Relaxed structures: Ca2Ga2O5

In Ca2Ga2O5, a fraction x of the Ca atoms was replaced by Pb. Every composition used one cell of 18 atoms with 4 of these sites, and the atoms and the lattice relaxed.

Ca2Ga2O5 (Ima2), relaxed in PBEsol (our DFT code):
{"group": "Ima2", "cell": {"a": 14.499, "b": 5.576, "c": 5.353}, "sites": [["Ca", "8c", 0.1071, 0.5283, 0.501], ["Ga", "4a", 0, 0, 0.5139], ["Ga", "4b", 0.25, 0.0706, 0.4687], ["O", "4b", 0.25, 0.1222, 0.1173], ["O", "8c", 0.0153, 0.2448, 0.2618], ["O", "8c", 0.1411, 0.5734, 0.0496]]}

Ca3PbGa4O10 (P1), relaxed in r2SCAN (our DFT code):
18
Lattice="-0.032 -0.0008 5.4285 -0.0216 5.6165 -0.0009 -7.3918 2.8359 2.757" pbc="T T T"
O -0.219 1.435 1.313
O -3.483 2.027 1.979
O -2.131 5.19 2.475
O -5.357 5.382 2.469
Ga -0.092 5.615 2.643
Pb -5.713 2.981 2.681
Ca -1.576 2.975 2.723
Ga -3.694 6.027 2.886
O -0.272 1.379 4.017
O -7.294 6.988 4.09
O -3.749 6.335 4.753
O -2.135 3.221 5.122
Ga -0.096 2.818 5.361
O -5.334 3.224 5.43
Ca -1.641 5.465 5.436
Ca -5.854 5.503 5.464
Ga -3.697 2.41 5.584
O -7.294 7.06 6.753

CaPbGa2O5 (Cm), relaxed in r2SCAN (our DFT code):
{"group": "Cm", "cell": {"a": 7.94, "b": 14.703, "c": 5.539, "beta": 134.17}, "sites": [["Ca", "4b", 0.2718, 0.3569, 0.0286], ["Ga", "2a", 0.1823, 0.5, 0.4548], ["Ga", "2a", 0.3238, 0, 0.5846], ["Ga", "4b", 0.2472, 0.2493, 0.4889], ["O", "2a", 0.1175, 0.5, 0.7222], ["O", "2a", 0.4212, 0, 0.9986], ["O", "4b", 0.011, 0.2618, 0.5123], ["O", "4b", 0.1719, 0.1094, 0.4039], ["O", "4b", 0.307, 0.3884, 0.5088], ["O", "4b", 0.4965, 0.2395, 0.9887], ["Pb", "4b", 0.2222, 0.1371, 0.9641]]}

CaPb3Ga4O10 (P1), relaxed in r2SCAN (our DFT code):
18
Lattice="-0.0315 -0.0108 5.6097 -0.0215 5.7424 -0.0113 -7.4524 2.8938 2.8422" pbc="T T T"
O -0.165 1.497 1.448
O -3.462 2.005 1.906
Pb -5.76 3.034 2.646
O -5.423 5.472 2.682
Ga -0.11 5.717 2.71
O -2.147 5.27 2.769
Ca -1.59 3.003 2.861
Ga -3.733 6.189 2.869
O -0.212 1.403 4.191
O -7.431 7.129 4.244
O -3.797 6.737 4.626
O -2.106 3.205 5.272
Pb -1.74 5.569 5.518
Ga -0.077 2.859 5.572
Pb -5.836 5.621 5.573
Ga -3.716 2.465 5.727
O -5.413 3.189 5.761
O -7.39 7.242 7.028

Pb2Ga2O5 (Ima2), relaxed in TM (VASP):
{"group": "Ima2", "cell": {"a": 14.865, "b": 5.837, "c": 5.693}, "sites": [["Ga", "4a", 0, 0, 0.5041], ["Ga", "4b", 0.25, 0.0708, 0.4956], ["O", "4b", 0.25, 0.1767, 0.1894], ["O", "8c", 0.0083, 0.2422, 0.247], ["O", "8c", 0.1375, 0.5639, 0.0178], ["Pb", "8c", 0.1124, 0.5203, 0.5029]]}
